Relaxed structures: LiInI4O12

In a sheet of LiInI4O12, one I atom in 8 (site 2 of 2) was replaced by Ti, Ge or Sn. All runs used one cell of 36 atoms, in which the atoms and the in-plane lattice relaxed.

A sheet of LiInI4O12, relaxed in r2SCAN:
36
Lattice="-4.9463 6.5363 0 -4.7438 -6.4859 0 0 0 20.4206" pbc="T T F"
O -3.665 -3.559 6.697
O -3.766 2.952 6.697
O -8.459 0.186 6.792
O -3.614 0.161 6.792
I -4.581 -4.986 7.286
I -4.682 1.525 7.286
I -7.169 -1.625 7.975
I -2.324 -1.65 7.975
O -6.196 -3.066 8.603
O -6.14 -0.306 8.628
O -1.295 -0.332 8.628
O -6.297 3.445 8.603
O -4.101 -4.906 9.075
O -4.202 1.605 9.075
O -3.603 -1.658 9.268
O -3.704 4.853 9.268
In -4.794 -3.23 10.21
Li -4.845 0.025 10.21
Li 0 0 10.21
In -4.896 3.281 10.21
O -5.986 -4.803 11.153
O -6.087 1.708 11.153
O -5.488 -1.555 11.346
O -5.589 4.956 11.346
O -3.393 -3.395 11.818
O -8.396 0.382 11.793
O -3.551 0.357 11.793
O -3.494 3.116 11.818
I -7.366 1.7 12.445
I -2.521 1.675 12.445
I -5.008 -1.475 13.134
I -5.109 5.036 13.134
O -6.076 -0.111 13.629
O -1.231 -0.136 13.629
O -5.924 -2.902 13.723
O -6.025 3.609 13.723

A sheet of LiInI4O12, relaxed in PBEsol:
36
Lattice="-4.8859 6.4144 0 -4.719 -6.39 0 0 0 20.4206" pbc="T T F"
O -3.613 -3.496 6.71
O -3.697 2.906 6.71
O -8.376 0.117 6.781
O -3.574 0.105 6.781
I -4.562 -4.92 7.31
I -4.646 1.482 7.31
I -7.121 -1.626 7.923
I -2.318 -1.638 7.923
O -6.095 -3.071 8.537
O -6.042 -0.305 8.549
O -1.24 -0.317 8.549
O -6.178 3.331 8.537
O -4.035 -4.862 9.098
O -4.118 1.54 9.098
O -8.329 -1.618 9.298
O -3.526 -1.63 9.298
In -4.761 -3.189 10.21
Li -4.802 0.012 10.21
Li 0 0 10.21
In -4.844 3.213 10.21
O -1.276 1.642 11.122
O -6.079 1.655 11.122
O -5.487 -1.516 11.322
O -5.57 4.886 11.322
O -3.426 -3.307 11.883
O -8.365 0.342 11.871
O -3.563 0.33 11.871
O -3.51 3.096 11.883
I -7.287 1.662 12.497
I -2.484 1.65 12.497
I -4.959 -1.458 13.111
I -5.043 4.944 13.111
O -6.031 -0.081 13.639
O -1.229 -0.093 13.639
O -5.908 -2.882 13.711
O -5.992 3.52 13.711

A sheet of LiInI4O12, relaxed in r2SCAN+D3(BJ)-ATM:
36
Lattice="-4.9015 6.4911 0 -4.7202 -6.4557 0 0 0 20.4206" pbc="T T F"
O -3.664 -3.533 6.696
O -3.754 2.94 6.696
O -8.411 0.169 6.782
O -3.601 0.152 6.782
I -4.576 -4.96 7.291
I -4.667 1.514 7.291
I -7.13 -1.618 7.971
I -2.319 -1.636 7.971
O -6.169 -3.064 8.609
O -6.102 -0.302 8.629
O -1.291 -0.32 8.629
O -6.26 3.41 8.609
O -4.069 -4.887 9.071
O -4.159 1.587 9.071
O -3.594 -1.639 9.266
O -3.685 4.835 9.266
In -4.765 -3.219 10.21
Li -4.811 0.018 10.21
Li 0 0 10.21
In -4.856 3.254 10.21
O -5.937 -4.799 11.155
O -6.027 1.674 11.155
O -5.462 -1.552 11.35
O -5.553 4.922 11.35
O -3.362 -3.374 11.812
O -3.52 0.337 11.791
O -8.331 0.355 11.791
O -3.453 3.099 11.812
I -7.303 1.671 12.449
I -2.492 1.654 12.449
I -4.955 -1.478 13.13
I -5.046 4.995 13.13
O -6.021 -0.116 13.639
O -1.21 -0.134 13.639
O -5.867 -2.905 13.725
O -5.958 3.568 13.725

A sheet of LiInI4O12, relaxed in HSE06:
36
Lattice="-5.0165 6.5815 0 -4.7661 -6.4967 0 0 0 20.4206" pbc="T T F"
O -3.639 -3.607 6.719
O -3.764 2.932 6.719
O -8.531 0.197 6.837
O -3.64 0.154 6.837
I -4.567 -5.014 7.297
I -4.693 1.525 7.297
I -2.315 -1.671 7.983
I -7.207 -1.628 7.983
O -6.2 -3.037 8.581
O -1.287 -0.352 8.607
O -6.179 -0.31 8.607
O -6.325 3.502 8.581
O -4.149 -4.913 9.085
O -4.274 1.626 9.085
O -3.576 -1.697 9.276
O -3.701 4.842 9.276
In -4.829 -3.227 10.21
Li -4.891 0.042 10.21
Li 0 0 10.21
In -4.954 3.312 10.21
O -6.082 -4.757 11.145
O -6.207 1.782 11.145
O -5.509 -1.541 11.335
O -5.634 4.998 11.335
O -3.458 -3.417 11.84
O -8.495 0.437 11.813
O -3.604 0.395 11.813
O -3.583 3.122 11.84
I -2.576 1.713 12.437
I -7.467 1.755 12.437
I -5.09 -1.44 13.123
I -5.215 5.099 13.123
O -6.143 -0.07 13.583
O -1.251 -0.112 13.583
O -6.019 -2.847 13.702
O -6.144 3.692 13.702

Ti substituting for I (site 2 of 2) in a sheet of LiInI4O12, 1 in 8, spin-polarized, relaxed in r2SCAN:
36
Lattice="-4.8571 6.3184 0 -4.7422 -6.3354 0 0 0 20.4206" pbc="T T F"
O -3.424 2.574 6.635
O -8.164 0.418 6.686
O -3.683 -3.146 6.878
O -3.564 -0.203 6.908
I -4.534 -4.742 7.274
I -4.508 1.313 7.296
O -1.253 -0.439 7.888
Ti -2.611 -1.806 7.973
I -7.136 -1.593 7.976
O -6.147 3.354 8.408
O -6.22 -3.031 8.659
O -6.098 -0.301 8.658
O -4.127 -4.793 9.062
O -4.068 1.468 9.078
O -3.739 4.785 9.197
O -3.579 -1.666 9.408
In -4.959 3.156 10.112
Li -4.672 -0.1 10.241
In -4.809 -3.125 10.292
Li -9.458 0.007 10.275
O -6.066 1.634 11.179
O -1.23 1.595 11.152
O -5.546 4.831 11.316
O -5.564 -1.509 11.475
O -3.496 3.012 11.711
O -3.519 0.253 11.834
O -3.453 -3.29 11.929
O -8.298 0.291 11.851
I -2.524 1.616 12.438
I -7.281 1.616 12.531
I -5.004 4.862 13.09
I -5.003 -1.47 13.234
O -1.187 -0.09 13.645
O -5.939 3.445 13.689
O -5.984 -2.85 13.829
O -5.997 -0.057 13.763

Ti substituting for I (site 2 of 2) in a sheet of LiInI4O12, 1 in 8, spin-polarized, relaxed in PBEsol:
36
Lattice="-4.8209 6.1957 0 -4.6862 -6.1966 0 0 0 20.4206" pbc="T T F"
O -8.107 0.318 6.702
O -3.438 2.621 6.66
O -3.621 -3.124 6.886
O -3.545 -0.17 6.875
I -4.54 -4.718 7.303
I -4.527 1.336 7.325
O -1.202 -0.446 7.79
Ti -2.581 -1.747 7.907
I -7.072 -1.573 7.914
O -6.02 3.279 8.331
O -6.105 -3.017 8.59
O -5.982 -0.285 8.588
O -4.067 -4.744 9.089
O -4.008 1.444 9.104
O -3.65 4.686 9.234
O -3.469 -1.617 9.391
In -4.913 3.108 10.128
Li -4.593 -0.083 10.239
In -4.747 -3.053 10.266
Li -9.315 0.009 10.309
O -1.262 1.568 11.149
O -6.068 1.606 11.155
O -5.539 4.765 11.316
O -5.532 -1.439 11.428
O -3.516 3.005 11.803
O -3.525 0.245 11.904
O -8.261 0.278 11.931
O -3.46 -3.169 11.975
I -2.484 1.606 12.513
I -7.202 1.617 12.591
I -4.943 4.777 13.086
I -4.924 -1.417 13.185
O -1.182 -0.051 13.671
O -5.937 0.002 13.748
O -5.917 3.359 13.693
O -5.941 -2.796 13.79

Ti substituting for I (site 2 of 2) in a sheet of LiInI4O12, 1 in 8, spin-polarized, relaxed in r2SCAN+D3(BJ)-ATM:
36
Lattice="-4.8021 6.2784 0 -4.7115 -6.313 0 0 0 20.4206" pbc="T T F"
O -3.401 2.575 6.637
O -8.09 0.409 6.677
O -3.682 -3.12 6.878
O -3.525 -0.199 6.904
I -4.522 -4.723 7.279
I -4.48 1.312 7.304
O -1.23 -0.429 7.901
Ti -2.595 -1.797 7.968
I -7.086 -1.588 7.972
O -6.084 3.305 8.388
O -6.184 -3.031 8.666
O -6.046 -0.303 8.666
O -4.089 -4.777 9.06
O -4.014 1.453 9.08
O -3.718 4.772 9.193
O -3.543 -1.654 9.412
In -4.915 3.134 10.108
In -4.772 -3.115 10.288
Li -4.655 -0.093 10.251
Li -9.41 0.002 10.278
O -5.993 1.595 11.177
O -1.205 1.571 11.15
O -5.507 4.795 11.319
O -5.527 -1.512 11.481
O -3.452 2.995 11.705
O -3.486 0.234 11.833
O -8.221 0.259 11.842
O -3.417 -3.279 11.92
I -2.491 1.595 12.442
I -7.205 1.579 12.531
I -4.933 4.819 13.083
I -4.936 -1.481 13.23
O -1.169 -0.095 13.651
O -5.864 3.401 13.69
O -5.911 -2.864 13.831
O -5.933 -0.072 13.772

Ti substituting for I (site 2 of 2) in a sheet of LiInI4O12, 1 in 8, spin-polarized, relaxed in HSE06:
36
Lattice="-5.019 6.3518 0 -4.8263 -6.312 0 0 0 20.4206" pbc="T T F"
O -8.428 0.37 6.741
O -3.521 2.534 6.684
O -3.667 -3.232 6.915
O -3.702 -0.233 6.956
I -4.588 -4.777 7.293
I -4.616 1.281 7.317
O -1.338 -0.476 7.739
Ti -2.647 -1.867 7.997
I -7.258 -1.636 7.952
O -6.317 3.431 8.466
O -6.269 -3.022 8.599
O -6.249 -0.317 8.594
O -4.261 -4.832 9.085
O -4.246 1.469 9.1
O -3.742 4.695 9.198
O -3.641 -1.724 9.414
In -5.114 3.174 10.137
Li -4.58 -0.154 10.224
Li -9.271 -0.069 10.248
In -4.924 -3.128 10.307
O -1.401 1.727 11.168
O -6.364 1.789 11.191
O -5.62 4.941 11.265
O -5.651 -1.44 11.43
O -3.717 3.034 11.782
O -3.619 0.316 11.875
O -8.498 0.378 11.936
O -3.635 -3.287 12.001
I -2.654 1.699 12.461
I -7.517 1.743 12.57
I -5.228 4.984 13.063
I -5.195 -1.368 13.205
O -1.216 0.023 13.571
O -6.245 3.616 13.612
O -6.127 0.087 13.687
O -6.248 -2.685 13.786

Ge substituting for I (site 2 of 2) in a sheet of LiInI4O12, 1 in 8, spin-polarized, relaxed in r2SCAN:
36
Lattice="-4.772 6.3163 0 -4.8379 -6.4665 0 0 0 20.4206" pbc="T T F"
O -4.429 -3.836 6.407
O -3.228 2.208 6.486
O -8.728 -0.239 6.837
O -3.213 -0.523 6.992
I -4.323 0.987 7.164
I -4.967 -5.198 7.474
I -7.236 -1.809 7.892
O -6.174 -0.439 8.344
O -6.162 3.572 8.363
Ge -2.357 -1.316 8.481
O -6.253 -3.182 8.655
O -1.274 0.056 8.814
O -4.159 1.389 8.935
O -4.055 -4.817 9.023
O -3.584 4.73 9.261
O -3.714 -1.502 9.495
In -4.925 3.17 10.02
In -4.784 -3.141 10.21
Li -4.736 -6.325 10.331
Li -4.764 -0.06 10.334
O -5.987 1.576 11.061
O -5.939 -4.755 11.197
O -5.467 4.85 11.278
O -5.573 -1.566 11.469
O -3.475 2.999 11.634
O -3.433 -3.352 11.843
O -8.203 0.207 11.823
O -3.408 0.261 11.783
I -7.187 1.549 12.447
I -2.465 1.651 12.401
I -4.918 4.852 13.051
I -4.983 -1.542 13.216
O -1.143 -0.073 13.622
O -5.864 3.448 13.648
O -5.887 -0.063 13.731
O -6.013 -2.863 13.845

Ge substituting for I (site 2 of 2) in a sheet of LiInI4O12, 1 in 8, spin-polarized, relaxed in PBEsol:
36
Lattice="-4.6816 6.2033 0 -4.8233 -6.4091 0 0 0 20.4206" pbc="T T F"
O -4.293 -3.849 6.35
O -3.207 2.213 6.523
O -8.64 -0.364 6.844
O -3.219 -0.546 6.956
I -4.322 0.981 7.193
I -4.93 -5.121 7.468
I -7.204 -1.839 7.809
O -6.091 -0.475 8.226
O -6.023 3.453 8.316
Ge -2.331 -1.319 8.441
O -6.127 -3.223 8.546
O -1.264 0.067 8.791
O -3.982 -4.798 9.028
O -4.096 1.322 8.984
O -8.271 -1.788 9.288
O -3.651 -1.504 9.521
In -4.848 3.1 10.038
In -4.76 -3.134 10.199
Li -9.378 -0.061 10.32
Li -4.675 -0.07 10.374
O -5.955 1.518 11.056
O -5.95 -4.74 11.157
O -5.402 4.792 11.259
O -5.556 -1.548 11.44
O -3.473 2.971 11.726
O -3.489 -3.299 11.91
O -8.143 0.141 11.892
O -3.408 0.226 11.893
I -7.094 1.489 12.507
I -2.399 1.612 12.472
I -4.81 4.756 13.031
I -4.922 -1.562 13.184
O -1.115 -0.023 13.627
O -5.815 3.378 13.647
O -5.853 -0.081 13.736
O -5.969 -2.892 13.817

Ge substituting for I (site 2 of 2) in a sheet of LiInI4O12, 1 in 8, spin-polarized, relaxed in r2SCAN+D3(BJ)-ATM:
36
Lattice="-4.7283 6.2751 0 -4.8033 -6.4317 0 0 0 20.4206" pbc="T T F"
O -4.372 -3.778 6.428
O -3.2 2.208 6.493
O -8.643 -0.231 6.828
O -3.217 -0.526 6.982
I -4.309 0.997 7.17
I -4.925 -5.149 7.476
I -7.181 -1.796 7.892
O -6.104 3.536 8.337
O -6.113 -0.433 8.361
Ge -2.346 -1.312 8.458
O -6.213 -3.178 8.661
O -1.267 0.063 8.795
O -4.115 1.38 8.942
O -4.008 -4.794 9.025
O -3.559 4.715 9.262
O -3.679 -1.498 9.502
In -4.891 3.146 10.019
In -4.751 -3.13 10.218
Li -4.739 -0.064 10.33
Li -9.428 -0.024 10.32
O -5.939 1.552 11.064
O -5.892 -4.749 11.195
O -5.436 4.818 11.277
O -5.542 -1.561 11.473
O -3.441 2.986 11.631
O -8.144 0.188 11.821
O -3.393 0.247 11.788
O -3.408 -3.328 11.852
I -2.444 1.632 12.408
I -7.128 1.524 12.458
I -4.861 4.815 13.041
I -4.925 -1.542 13.211
O -1.135 -0.076 13.625
O -5.799 3.408 13.647
O -5.84 -0.072 13.738
O -5.946 -2.87 13.845

Ge substituting for I (site 2 of 2) in a sheet of LiInI4O12, 1 in 8, spin-polarized, relaxed in HSE06:
36
Lattice="-4.8277 6.3577 0 -4.8751 -6.4944 0 0 0 20.4206" pbc="T T F"
O -4.431 -3.97 6.372
O -3.308 2.197 6.497
O -8.842 -0.297 6.892
O -3.215 -0.511 7.034
I -4.359 0.955 7.174
I -4.997 -5.279 7.491
I -7.293 -1.857 7.868
O -6.247 -0.472 8.259
O -6.223 3.627 8.41
Ge -2.352 -1.304 8.517
O -6.237 -3.176 8.592
O -1.251 0.059 8.817
O -4.237 1.384 8.929
O -4.108 -4.838 9.02
O -3.561 4.677 9.256
O -3.72 -1.493 9.513
In -4.964 3.197 10.027
In -4.816 -3.13 10.186
Li -4.811 -6.301 10.385
Li -4.736 -0.049 10.366
O -6.074 1.631 11.066
O -6.035 -4.722 11.178
O -5.488 4.893 11.279
O -5.596 -1.557 11.454
O -3.549 3 11.673
O -3.499 -3.386 11.842
O -8.287 0.247 11.836
O -3.427 0.295 11.818
I -7.277 1.593 12.429
I -2.49 1.691 12.4
I -4.999 4.907 13.054
I -5.068 -1.524 13.205
O -1.131 -0.035 13.586
O -5.981 3.539 13.637
O -5.96 -0.046 13.691
O -6.106 -2.83 13.82

Sn substituting for I (site 2 of 2) in a sheet of LiInI4O12, 1 in 8, spin-polarized, relaxed in r2SCAN:
36
Lattice="-4.7931 6.2737 0 -4.7946 -6.3829 0 0 0 20.4206" pbc="T T F"
O -8.118 0.392 6.618
O -3.487 2.559 6.659
O -3.749 -3.132 6.777
O -3.582 -0.209 6.893
I -4.565 -4.754 7.229
I -4.585 1.324 7.339
O -1.146 -0.417 7.677
Sn -2.627 -1.798 7.924
I -7.174 -1.662 7.967
O -6.009 3.105 8.317
O -6.267 -3.105 8.649
O -6.147 -0.371 8.664
O -4.147 -4.816 9.009
O -4.054 1.387 9.098
O -3.741 4.765 9.174
O -3.647 -1.692 9.539
In -4.937 3.096 10.119
In -4.853 -3.165 10.307
Li -4.652 -0.174 10.284
Li -9.351 -0.069 10.311
O -1.202 1.566 11.122
O -6.048 1.585 11.205
O -5.475 4.797 11.307
O -5.599 -1.56 11.533
O -3.461 2.968 11.698
O -8.231 0.18 11.888
O -3.485 0.213 11.87
O -3.539 -3.372 11.987
I -2.478 1.579 12.435
I -7.246 1.529 12.571
I -4.93 4.799 13.085
I -5.014 -1.542 13.282
O -1.137 -0.076 13.64
O -5.909 3.415 13.683
O -5.958 -0.093 13.818
O -6.029 -2.889 13.891

Sn substituting for I (site 2 of 2) in a sheet of LiInI4O12, 1 in 8, spin-polarized, relaxed in PBEsol:
36
Lattice="-4.8993 6.1904 0 -4.719 -6.1592 0 0 0 20.4206" pbc="T T F"
O -8.107 0.352 6.703
O -3.56 2.629 6.676
O -3.695 -3.114 6.799
O -3.656 -0.14 6.831
I -4.537 -4.769 7.295
I -4.676 1.37 7.347
O -1.019 -0.458 7.592
Sn -2.63 -1.673 7.862
I -7.114 -1.624 7.89
O -6.016 3.191 8.281
O -6.134 -3.061 8.546
O -6.037 -0.327 8.574
O -4.075 -4.738 9.082
O -4.106 1.43 9.11
O -8.357 -1.561 9.232
O -3.532 -1.603 9.559
In -4.994 3.099 10.159
In -4.808 -3.049 10.293
Li -9.089 -0.05 10.279
Li -4.579 -0.124 10.258
O -1.364 1.611 11.143
O -6.235 1.677 11.172
O -5.563 4.828 11.269
O -5.621 -1.408 11.451
O -3.622 3.03 11.839
O -3.603 0.285 11.943
O -8.344 0.311 11.989
O -3.585 -3.166 12.066
I -2.55 1.645 12.534
I -7.315 1.684 12.65
I -5.034 4.834 13.065
I -5.032 -1.364 13.209
O -1.193 0.017 13.638
O -6.063 3.432 13.642
O -6.09 -2.707 13.828
O -6.006 0.087 13.763

Sn substituting for I (site 2 of 2) in a sheet of LiInI4O12, 1 in 8, spin-polarized, relaxed in r2SCAN+D3(BJ)-ATM:
36
Lattice="-4.7356 6.2412 0 -4.7513 -6.3607 0 0 0 20.4206" pbc="T T F"
O -8.026 0.395 6.611
O -3.46 2.571 6.655
O -3.745 -3.104 6.778
O -3.522 -0.194 6.883
I -4.542 -4.737 7.235
I -4.549 1.33 7.341
O -1.11 -0.403 7.729
Sn -2.604 -1.783 7.915
I -7.11 -1.654 7.962
O -5.948 3.061 8.303
O -6.224 -3.102 8.659
O -6.079 -0.374 8.673
O -4.096 -4.796 9.007
O -3.996 1.379 9.093
O -3.725 4.756 9.163
O -3.592 -1.679 9.548
In -4.886 3.076 10.117
In -4.804 -3.153 10.303
Li -4.62 -0.169 10.284
Li -9.297 -0.066 10.311
O -1.177 1.542 11.118
O -5.969 1.55 11.202
O -5.431 4.763 11.311
O -5.553 -1.562 11.537
O -3.411 2.957 11.692
O -8.15 0.157 11.879
O -3.454 0.2 11.87
O -3.496 -3.359 11.981
I -2.443 1.56 12.439
I -7.162 1.499 12.572
I -4.853 4.761 13.078
I -4.94 -1.551 13.276
O -1.122 -0.086 13.645
O -5.823 3.373 13.686
O -5.891 -0.109 13.823
O -5.946 -2.901 13.892
